Relaxed structures: In2S3

In In2S3, one S atom in 24 (site 1 of 3) was replaced by As, Se or Sb. All runs used one cell of 40 atoms, in which the atoms and the lattice relaxed.

In2S3 (I41/amd), relaxed in vdW-DF3-opt2 (Quantum ESPRESSO):
{"group": "I4_1/amd", "origin": 2, "cell": {"a": 7.683, "c": 32.586}, "sites": [["In", "8c", 0, 0, 0], ["In", "8e", 0, 0.25, 0.2047], ["In", "16h", 0, 0.0202, 0.6674], ["S", "16h", 0, 0.0075, 0.7489], ["S", "16h", 0, 0.008, 0.0787], ["S", "16h", 0, 0.0233, 0.4132]]}

In2S3 (I41/amd), relaxed in r2SCAN+rVV10 (our DFT code):
{"group": "I4_1/amd", "origin": 2, "cell": {"a": 7.639, "c": 32.459}, "sites": [["In", "8d", 0, 0, 0.5], ["In", "8e", 0, 0.25, 0.0455], ["In", "16h", 0, 0.0191, 0.1676], ["S", "16h", 0, 0.0068, 0.2491], ["S", "16h", 0, 0.0092, 0.5784], ["S", "16h", 0, 0.0223, 0.9132]]}

As substituting for S (site 1 of 3) in In2S3 (I41/amd), 1 in 24, spin-polarized, relaxed in r2SCAN (our DFT code):
40
Lattice="0 -7.7158 0.0065 -7.649 0 0 3.8245 -3.8442 -16.4307" pbc="T T T"
S -3.824 -9.804 -15.184
S -3.824 -5.63 -15.131
In -1.784 -3.853 -14.991
In 1.784 -3.853 -14.991
S 0 -9.741 -14.858
S 0 -5.683 -14.856
In -3.824 -7.735 -13.801
In 0 -9.643 -12.316
S -1.859 -7.715 -12.289
S 1.859 -7.715 -12.289
In 0 -5.784 -12.317
S -1.863 -3.855 -12.336
S 1.863 -3.855 -12.336
In -3.824 -3.846 -10.818
S 0 -9.562 -9.776
S 0 -5.888 -9.776
In -1.77 -7.727 -9.633
In 1.77 -7.727 -9.633
S -3.824 -9.462 -9.468
S -3.824 -5.94 -9.46
S -5.586 -7.703 -7.002
S -2.063 -7.703 -7.002
In -3.824 -5.59 -6.86
In -3.824 -2.019 -6.818
S -5.666 -3.786 -6.701
S -1.983 -3.786 -6.701
In 0 -7.731 -5.623
As -3.824 -5.717 -4.167
S 0 -5.754 -4.102
In -5.746 -3.778 -4.128
In -1.903 -3.778 -4.128
S 0 -1.957 -4.053
S -3.824 -1.943 -4.132
In -3.824 -7.723 -2.554
S -5.842 -3.881 -1.555
S -1.807 -3.881 -1.555
In 0 -5.692 -1.43
In 0 -2.095 -1.328
S -5.918 -7.761 -1.191
S -1.731 -7.761 -1.191

As substituting for S (site 1 of 3) in In2S3 (I41/amd), 1 in 24, spin-polarized, relaxed in PBEsol (our DFT code):
40
Lattice="0 -7.6717 0.0051 -7.5989 0 0 3.7995 -3.8252 -16.3681" pbc="T T T"
S -3.799 -9.757 -15.139
S -3.799 -5.594 -15.073
In -1.769 -3.832 -14.935
In 1.769 -3.832 -14.935
S 0 -9.673 -14.805
S 0 -5.665 -14.804
In -3.799 -7.697 -13.752
In 0 -9.592 -12.268
In 0 -5.756 -12.271
S -1.847 -3.836 -12.294
S 1.847 -3.836 -12.294
S -1.844 -7.676 -12.236
S 1.844 -7.676 -12.236
In -3.799 -3.825 -10.773
S 0 -9.529 -9.734
S 0 -5.846 -9.736
In -1.753 -7.689 -9.595
In 1.753 -7.689 -9.595
S -3.799 -9.405 -9.424
S -3.799 -5.917 -9.423
S -5.54 -7.654 -6.981
S -2.059 -7.654 -6.981
In -3.799 -5.547 -6.842
In -3.799 -2.009 -6.789
S -5.645 -3.76 -6.68
S -1.954 -3.76 -6.68
In 0 -7.689 -5.607
As -3.799 -5.683 -4.162
S 0 -5.716 -4.089
In -5.712 -3.752 -4.116
In -1.887 -3.752 -4.116
S -3.799 -1.932 -4.119
S 0 -1.94 -4.024
In -3.799 -7.676 -2.54
S -5.789 -3.865 -1.552
S -1.81 -3.865 -1.552
In 0 -5.661 -1.433
In 0 -2.097 -1.312
S -5.888 -7.721 -1.183
S -1.711 -7.721 -1.183

As substituting for S (site 1 of 3) in In2S3 (I41/amd), 1 in 24, spin-polarized, relaxed in r2SCAN+rVV10 (our DFT code):
40
Lattice="0 -7.6776 0.0066 -7.6099 0 0 3.8049 -3.8248 -16.3338" pbc="T T T"
S -3.805 -9.759 -15.09
S -3.805 -5.597 -15.034
In -1.767 -3.834 -14.914
In 1.767 -3.834 -14.914
S 0 -9.673 -14.79
S 0 -5.673 -14.788
In -3.805 -7.696 -13.722
S -1.852 -3.834 -12.27
S 1.852 -3.834 -12.27
In 0 -9.593 -12.244
S -1.849 -7.676 -12.21
S 1.849 -7.676 -12.21
In 0 -5.755 -12.244
In -3.805 -3.826 -10.753
S 0 -9.534 -9.7
S 0 -5.839 -9.699
In -1.753 -7.688 -9.566
In 1.753 -7.688 -9.566
S -3.805 -9.412 -9.417
S -3.805 -5.915 -9.413
S -5.552 -7.662 -6.953
S -2.057 -7.662 -6.953
In -3.805 -5.552 -6.83
In -3.805 -2.017 -6.786
S -5.657 -3.766 -6.68
S -1.953 -3.766 -6.68
In 0 -7.694 -5.589
As -3.805 -5.691 -4.148
S 0 -5.722 -4.073
In -5.717 -3.762 -4.104
In -1.893 -3.762 -4.104
S -3.805 -1.935 -4.113
S 0 -1.947 -4.02
In -3.805 -7.686 -2.537
S -5.792 -3.863 -1.527
S -1.818 -3.863 -1.527
In 0 -5.656 -1.412
In 0 -2.096 -1.31
S -5.892 -7.724 -1.192
S -1.718 -7.724 -1.192

Se substituting for S (site 1 of 3) in In2S3 (I41/amd), 1 in 24, relaxed in r2SCAN (our DFT code):
40
Lattice="0 -7.699 0.0024 -7.6947 0 0 3.8474 -3.8444 -16.3543" pbc="T T T"
S -3.847 -9.787 -15.111
S -3.847 -5.609 -15.083
In -1.79 -3.849 -14.931
In 1.79 -3.849 -14.931
S 0 -9.722 -14.804
S 0 -5.676 -14.802
In -3.847 -7.706 -13.743
In 0 -9.622 -12.266
In 0 -5.778 -12.264
S -1.869 -3.848 -12.283
S 1.869 -3.848 -12.283
S -1.87 -7.701 -12.241
S 1.87 -7.701 -12.241
In -3.847 -3.839 -10.784
S 0 -9.539 -9.727
S 0 -5.875 -9.726
In -1.779 -7.709 -9.586
In 1.779 -7.709 -9.586
S -3.847 -9.448 -9.426
S -3.847 -5.939 -9.442
S -5.608 -7.685 -6.956
S -2.087 -7.685 -6.956
In -3.847 -5.6 -6.838
In -3.847 -2.038 -6.782
S -5.68 -3.817 -6.655
S -2.014 -3.817 -6.655
In 0 -7.68 -5.59
Se -3.847 -5.762 -4.104
S 0 -5.71 -4.069
In -5.798 -3.817 -4.103
In -1.897 -3.817 -4.103
S -3.847 -1.994 -4.111
S 0 -1.942 -4.057
In -3.847 -7.798 -2.52
S -5.871 -3.841 -1.546
S -1.823 -3.841 -1.546
In 0 -5.626 -1.405
In 0 -2.069 -1.367
S -5.953 -7.712 -1.207
S -1.741 -7.712 -1.207

Se substituting for S (site 1 of 3) in In2S3 (I41/amd), 1 in 24, relaxed in PBEsol (our DFT code):
40
Lattice="0 -7.6567 0.0026 -7.6513 0 0 3.8257 -3.8229 -16.2846" pbc="T T T"
S -3.826 -9.741 -15.052
S -3.826 -5.571 -15.021
In -1.775 -3.828 -14.869
In 1.775 -3.828 -14.869
S 0 -9.656 -14.745
S 0 -5.658 -14.744
In -3.826 -7.665 -13.685
In 0 -9.57 -12.213
S -1.855 -7.659 -12.183
S 1.855 -7.659 -12.183
In 0 -5.746 -12.212
S -1.855 -3.827 -12.234
S 1.855 -3.827 -12.234
In -3.826 -3.817 -10.735
S 0 -9.502 -9.679
S 0 -5.831 -9.679
In -1.764 -7.668 -9.543
In 1.764 -7.668 -9.543
S -3.826 -9.388 -9.38
S -3.826 -5.917 -9.401
S -5.567 -7.639 -6.93
S -2.084 -7.639 -6.93
In -3.826 -5.56 -6.815
In -3.826 -2.027 -6.753
S -5.662 -3.792 -6.633
S -1.99 -3.792 -6.633
In 0 -7.638 -5.569
Se -3.826 -5.728 -4.093
In -5.767 -3.795 -4.087
In -1.885 -3.795 -4.087
S -3.826 -1.987 -4.098
S 0 -5.675 -4.048
S 0 -1.932 -4.032
In -3.826 -7.756 -2.505
S -5.824 -3.821 -1.536
S -1.827 -3.821 -1.536
In 0 -5.592 -1.399
In 0 -2.064 -1.358
S -5.929 -7.67 -1.197
S -1.722 -7.67 -1.197

Se substituting for S (site 1 of 3) in In2S3 (I41/amd), 1 in 24, relaxed in vdW-DF3-opt2 (Quantum ESPRESSO):
40
Lattice="0 -7.7048 0.0021 -7.7001 0 0 3.85 -3.8478 -16.3281" pbc="T T T"
S -3.85 -9.807 -15.079
S -3.85 -5.603 -15.046
In -1.776 -3.852 -14.923
In 1.776 -3.852 -14.923
S 0 -9.701 -14.807
S 0 -5.709 -14.804
In -3.85 -7.714 -13.716
S -1.863 -3.851 -12.273
S 1.863 -3.851 -12.273
In 0 -9.63 -12.247
S -1.864 -7.708 -12.21
S 1.864 -7.708 -12.21
In 0 -5.782 -12.244
In -3.85 -3.842 -10.77
S 0 -9.578 -9.686
S 0 -5.853 -9.684
In -1.764 -7.718 -9.554
In 1.764 -7.718 -9.554
S -3.85 -9.444 -9.42
S -3.85 -5.957 -9.441
S -5.6 -7.687 -6.936
S -2.1 -7.687 -6.936
In -3.85 -5.582 -6.85
In -3.85 -2.05 -6.787
S -5.714 -3.815 -6.673
S -1.986 -3.815 -6.673
In 0 -7.688 -5.579
Se -3.85 -5.763 -4.111
S 0 -5.708 -4.052
In -5.803 -3.819 -4.098
In -1.897 -3.819 -4.098
S -3.85 -2.002 -4.116
S 0 -1.949 -4.035
In -3.85 -7.807 -2.515
S -5.847 -3.846 -1.518
S -1.853 -3.846 -1.518
In 0 -5.616 -1.388
In 0 -2.089 -1.343
S -5.971 -7.719 -1.213
S -1.73 -7.719 -1.213

Se substituting for S (site 1 of 3) in In2S3 (I41/amd), 1 in 24, relaxed in r2SCAN+rVV10 (our DFT code):
40
Lattice="0 -7.6589 0.002 -7.655 0 0 3.8275 -3.8252 -16.2654" pbc="T T T"
S -3.828 -9.741 -15.023
S -3.828 -5.576 -14.993
In -1.773 -3.829 -14.86
In 1.773 -3.829 -14.86
S 0 -9.652 -14.742
S 0 -5.666 -14.741
In -3.828 -7.666 -13.668
In 0 -9.572 -12.199
S -1.858 -7.661 -12.169
S 1.858 -7.661 -12.169
In 0 -5.747 -12.198
S -1.858 -3.828 -12.222
S 1.858 -3.828 -12.222
In -3.828 -3.82 -10.725
S 0 -9.509 -9.656
S 0 -5.825 -9.655
In -1.763 -7.669 -9.525
In 1.763 -7.669 -9.525
S -3.828 -9.395 -9.382
S -3.828 -5.915 -9.4
S -5.574 -7.645 -6.911
S -2.081 -7.645 -6.911
In -3.828 -5.564 -6.81
In -3.828 -2.035 -6.755
S -5.67 -3.798 -6.638
S -1.985 -3.798 -6.638
In 0 -7.64 -5.56
Se -3.828 -5.734 -4.087
In -5.768 -3.798 -4.081
In -1.887 -3.798 -4.081
S -3.828 -1.985 -4.096
S 0 -5.679 -4.041
S 0 -1.933 -4.027
In -3.828 -7.76 -2.504
S -5.821 -3.822 -1.519
S -1.834 -3.822 -1.519
In 0 -5.59 -1.389
In 0 -2.066 -1.35
S -5.928 -7.671 -1.208
S -1.727 -7.671 -1.208

Sb substituting for S (site 1 of 3) in In2S3 (I41/amd), 1 in 24, spin-polarized, relaxed in r2SCAN (our DFT code):
40
Lattice="0 -7.7444 0.0123 -7.6716 0 0 3.8358 -3.8463 -16.5095" pbc="T T T"
S -3.836 -9.83 -15.252
S -3.836 -5.656 -15.149
In -1.797 -3.86 -15.028
In 1.797 -3.86 -15.028
S 0 -9.782 -14.911
S 0 -5.687 -14.909
In -3.836 -7.775 -13.846
In 0 -9.67 -12.373
In 0 -5.806 -12.373
S -1.864 -3.863 -12.386
S 1.864 -3.863 -12.386
S -1.861 -7.742 -12.344
S 1.861 -7.742 -12.344
In -3.836 -3.843 -10.88
S 0 -9.604 -9.84
S 0 -5.921 -9.838
In -1.766 -7.767 -9.689
In 1.766 -7.767 -9.689
S -3.836 -9.48 -9.531
S -3.836 -5.948 -9.539
S -5.611 -7.707 -7.073
S -2.061 -7.707 -7.073
In -3.836 -5.524 -6.987
In -3.836 -1.976 -6.878
S -5.686 -3.73 -6.764
S -1.986 -3.73 -6.764
In 0 -7.747 -5.687
Sb -3.836 -5.835 -4.167
In -5.805 -3.73 -4.18
In -1.866 -3.73 -4.18
S 0 -5.772 -4.134
S -3.836 -1.961 -4.144
S 0 -1.908 -4.059
In -3.836 -7.915 -2.401
S -5.869 -3.89 -1.577
S -1.803 -3.89 -1.577
In 0 -5.7 -1.443
In 0 -2.135 -1.252
S -5.966 -7.817 -1.132
S -1.706 -7.817 -1.132

Sb substituting for S (site 1 of 3) in In2S3 (I41/amd), 1 in 24, spin-polarized, relaxed in PBEsol (our DFT code):
40
Lattice="0 -7.7004 0.0124 -7.6192 0 0 3.8096 -3.8242 -16.4543" pbc="T T T"
S -3.81 -9.78 -15.218
S -3.81 -5.62 -15.095
In -1.783 -3.835 -14.977
In 1.783 -3.835 -14.977
S 0 -9.711 -14.862
S 0 -5.664 -14.863
In -3.81 -7.739 -13.8
In 0 -9.617 -12.328
S -1.845 -7.701 -12.294
S 1.845 -7.701 -12.294
In 0 -5.776 -12.333
S -1.848 -3.842 -12.348
S 1.848 -3.842 -12.348
In -3.81 -3.82 -10.838
S 0 -9.569 -9.798
S 0 -5.877 -9.802
In -1.749 -7.726 -9.652
In 1.749 -7.726 -9.652
S -3.81 -9.42 -9.486
S -3.81 -5.925 -9.505
S -5.563 -7.648 -7.05
S -2.057 -7.648 -7.05
In -3.81 -5.477 -6.97
In -3.81 -1.956 -6.847
S -5.662 -3.698 -6.745
S -1.957 -3.698 -6.745
In 0 -7.708 -5.669
Sb -3.81 -5.803 -4.16
In -5.767 -3.701 -4.171
In -1.852 -3.701 -4.171
S 0 -5.733 -4.127
S -3.81 -1.945 -4.137
S 0 -1.888 -4.027
In -3.81 -7.868 -2.387
S -5.813 -3.881 -1.583
S -1.806 -3.881 -1.583
In 0 -5.679 -1.458
In 0 -2.143 -1.233
S -5.935 -7.782 -1.123
S -1.684 -7.782 -1.123

Sb substituting for S (site 1 of 3) in In2S3 (I41/amd), 1 in 24, spin-polarized, relaxed in r2SCAN+rVV10 (our DFT code):
40
Lattice="0 -7.7058 0.0125 -7.6317 0 0 3.8158 -3.8265 -16.4209" pbc="T T T"
S -3.816 -9.782 -15.167
S -3.816 -5.622 -15.059
In -1.781 -3.839 -14.958
In 1.781 -3.839 -14.958
S 0 -9.713 -14.85
S 0 -5.675 -14.848
In -3.816 -7.735 -13.772
In 0 -9.619 -12.307
S -1.85 -7.701 -12.272
S 1.85 -7.701 -12.272
In 0 -5.774 -12.307
S -1.852 -3.84 -12.325
S 1.852 -3.84 -12.325
In -3.816 -3.822 -10.82
S 0 -9.572 -9.769
S 0 -5.87 -9.767
In -1.75 -7.726 -9.628
In 1.75 -7.726 -9.628
S -3.816 -9.428 -9.483
S -3.816 -5.924 -9.497
S -5.577 -7.663 -7.026
S -2.055 -7.663 -7.026
In -3.816 -5.49 -6.956
In -3.816 -1.972 -6.845
S -5.676 -3.712 -6.747
S -1.956 -3.712 -6.747
In 0 -7.711 -5.653
In -5.775 -3.717 -4.159
In -1.857 -3.717 -4.159
Sb -3.816 -5.812 -4.145
S 0 -5.74 -4.108
S -3.816 -1.954 -4.131
S 0 -1.899 -4.026
In -3.816 -7.886 -2.386
S -5.818 -3.873 -1.551
S -1.813 -3.873 -1.551
In 0 -5.667 -1.429
In 0 -2.134 -1.238
S -5.94 -7.779 -1.134
S -1.692 -7.779 -1.134
